Relaxed structures: MgYCu

In MgYCu, a fraction x of the Mg atoms was replaced by Cd. Every composition used one cell of 9 atoms with 3 of these sites, and the atoms and the lattice relaxed.

MgYCu (P-62m), relaxed in r2SCAN (our DFT code):
{"group": "P-62m", "cell": {"a": 7.469, "c": 3.968}, "sites": [["Cu", "1a", 0, 0, 0], ["Cu", "2d", "1/3", "2/3", 0.5], ["Mg", "3g", 0, 0.2415, 0.5], ["Y", "3f", 0, 0.5854, 0]]}

MgYCu (P-62m), relaxed in PBEsol (our DFT code):
{"group": "P-62m", "cell": {"a": 7.388, "c": 3.931}, "sites": [["Cu", "1a", 0, 0, 0], ["Cu", "2d", "1/3", "2/3", 0.5], ["Mg", "3g", 0, 0.2435, 0.5], ["Y", "3f", 0, 0.5859, 0]]}

MgYCu (P-62m), relaxed in OFR2 (VASP):
{"group": "P-62m", "cell": {"a": 7.391, "c": 3.944}, "sites": [["Cu", "1a", 0, 0, 0], ["Cu", "2d", "1/3", "2/3", 0.5], ["Mg", "3g", 0, 0.2423, 0.5], ["Y", "3f", 0, 0.5858, 0]]}

MgYCu (P-62m), relaxed in HSEsol (our DFT code):
{"group": "P-62m", "cell": {"a": 7.45, "c": 3.947}, "sites": [["Cu", "1a", 0, 0, 0], ["Cu", "2d", "1/3", "2/3", 0.5], ["Mg", "3g", 0, 0.2423, 0.5], ["Y", "3f", 0, 0.5852, 0]]}

MgYCu (P-62m), relaxed in HSE06 (our DFT code):
{"group": "P-62m", "cell": {"a": 7.526, "c": 3.989}, "sites": [["Cu", "1a", 0, 0, 0], ["Cu", "2d", "1/3", "2/3", 0.5], ["Mg", "3g", 0, 0.2421, 0.5], ["Y", "3f", 0, 0.5854, 0]]}

MgYCu (P-62m), relaxed in LDA (CP2K):
{"group": "P-62m", "cell": {"a": 7.321, "c": 3.878}, "sites": [["Cu", "1a", 0, 0, 0], ["Cu", "2d", "1/3", "2/3", 0.5], ["Mg", "3g", 0, 0.2448, 0.5], ["Y", "3f", 0, 0.586, 0]]}

Mg2CdY3Cu3 (Amm2), relaxed in PBEsol (our DFT code):
{"group": "Amm2", "cell": {"a": 3.911, "b": 12.76, "c": 7.357}, "sites": [["Cd", "2b", 0.5, 0, 0.7533], ["Cu", "2a", 0, 0, 0.0046], ["Cu", "4e", 0.5, 0.1681, 0.4978], ["Mg", "4e", 0.5, 0.1217, 0.1218], ["Y", "2a", 0, 0, 0.4207], ["Y", "4d", 0, 0.2037, 0.7911]]}

Mg2CdY3Cu3 (Amm2), relaxed in OFR2 (VASP):
{"group": "Amm2", "cell": {"a": 3.922, "b": 12.762, "c": 7.375}, "sites": [["Cd", "2b", 0.5, 0, 0.7537], ["Cu", "2a", 0, 0, 0.0054], ["Cu", "4e", 0.5, 0.1683, 0.4977], ["Mg", "4e", 0.5, 0.1212, 0.1215], ["Y", "2a", 0, 0, 0.4198], ["Y", "4d", 0, 0.2041, 0.7914]]}

Mg2CdY3Cu3 (Amm2), relaxed in HSEsol (our DFT code):
{"group": "Amm2", "cell": {"a": 3.914, "b": 12.882, "c": 7.425}, "sites": [["Cd", "2b", 0.5, 0, 0.7542], ["Cu", "2a", 0, 0, 0.0043], ["Cu", "4e", 0.5, 0.168, 0.4981], ["Mg", "4e", 0.5, 0.121, 0.1211], ["Y", "2a", 0, 0, 0.4224], ["Y", "4d", 0, 0.2037, 0.7903]]}

Mg2CdY3Cu3 (Amm2), relaxed in HSE06 (our DFT code):
{"group": "Amm2", "cell": {"a": 3.959, "b": 13.017, "c": 7.513}, "sites": [["Cd", "2b", 0.5, 0, 0.7543], ["Cu", "2a", 0, 0, 0.0057], ["Cu", "4e", 0.5, 0.1684, 0.4976], ["Mg", "4e", 0.5, 0.121, 0.1212], ["Y", "2a", 0, 0, 0.4213], ["Y", "4d", 0, 0.2038, 0.7906]]}

Mg2CdY3Cu3 (Amm2), relaxed in LDA (CP2K):
{"group": "Amm2", "cell": {"a": 3.855, "b": 12.641, "c": 7.294}, "sites": [["Cd", "2b", 0.5, 0, 0.7513], ["Cu", "2a", 0, 0, 0.004], ["Cu", "4e", 0.5, 0.1682, 0.4979], ["Mg", "4e", 0.5, 0.1224, 0.1228], ["Y", "2a", 0, 0, 0.4218], ["Y", "4d", 0, 0.2028, 0.7908]]}

MgCd2Y3Cu3 (Amm2), relaxed in PBEsol (our DFT code):
{"group": "Amm2", "cell": {"a": 3.886, "b": 12.744, "c": 7.34}, "sites": [["Cd", "4e", 0.5, 0.125, 0.8772], ["Cu", "2a", 0, 0, 0.0031], ["Cu", "4e", 0.5, 0.1646, 0.4985], ["Mg", "2b", 0.5, 0, 0.2428], ["Y", "2a", 0, 0, 0.5944], ["Y", "4d", 0, 0.2093, 0.2042]]}

MgCd2Y3Cu3 (Amm2), relaxed in OFR2 (VASP):
{"group": "Amm2", "cell": {"a": 3.896, "b": 12.773, "c": 7.35}, "sites": [["Cd", "4e", 0.5, 0.1249, 0.1227], ["Cu", "2a", 0, 0, 0.9963], ["Cu", "4e", 0.5, 0.1645, 0.5014], ["Mg", "2b", 0.5, 0, 0.7582], ["Y", "2a", 0, 0, 0.4067], ["Y", "4d", 0, 0.2088, 0.7953]]}

MgCd2Y3Cu3 (Amm2), relaxed in LDA (CP2K):
{"group": "Amm2", "cell": {"a": 3.833, "b": 12.619, "c": 7.271}, "sites": [["Cd", "4e", 0.5, 0.1258, 0.1234], ["Cu", "2a", 0, 0, 0.9966], ["Cu", "4e", 0.5, 0.1644, 0.5018], ["Mg", "2b", 0.5, 0, 0.7553], ["Y", "2a", 0, 0, 0.404], ["Y", "4d", 0, 0.2098, 0.7968]]}

CdYCu (P-62m), relaxed in PBEsol (our DFT code):
{"group": "P-62m", "cell": {"a": 7.339, "c": 3.861}, "sites": [["Cd", "3g", 0, 0.2505, 0.5], ["Cu", "1a", 0, 0, 0], ["Cu", "2d", "1/3", "2/3", 0.5], ["Y", "3f", 0, 0.5885, 0]]}

CdYCu (P-62m), relaxed in OFR2 (VASP):
{"group": "P-62m", "cell": {"a": 7.355, "c": 3.877}, "sites": [["Cd", "3g", 0, 0.2503, 0.5], ["Cu", "1a", 0, 0, 0], ["Cu", "2d", "1/3", "2/3", 0.5], ["Y", "3f", 0, 0.5886, 0]]}

CdYCu (P-62m), relaxed in HSEsol (our DFT code):
{"group": "P-62m", "cell": {"a": 7.395, "c": 3.869}, "sites": [["Cd", "3g", 0, 0.2485, 0.5], ["Cu", "1a", 0, 0, 0], ["Cu", "2d", "1/3", "2/3", 0.5], ["Y", "3f", 0, 0.5872, 0]]}

CdYCu (P-62m), relaxed in LDA (CP2K):
{"group": "P-62m", "cell": {"a": 7.266, "c": 3.813}, "sites": [["Cd", "3g", 0, 0.2517, 0.5], ["Cu", "1a", 0, 0, 0], ["Cu", "2d", "1/3", "2/3", 0.5], ["Y", "3f", 0, 0.5888, 0]]}
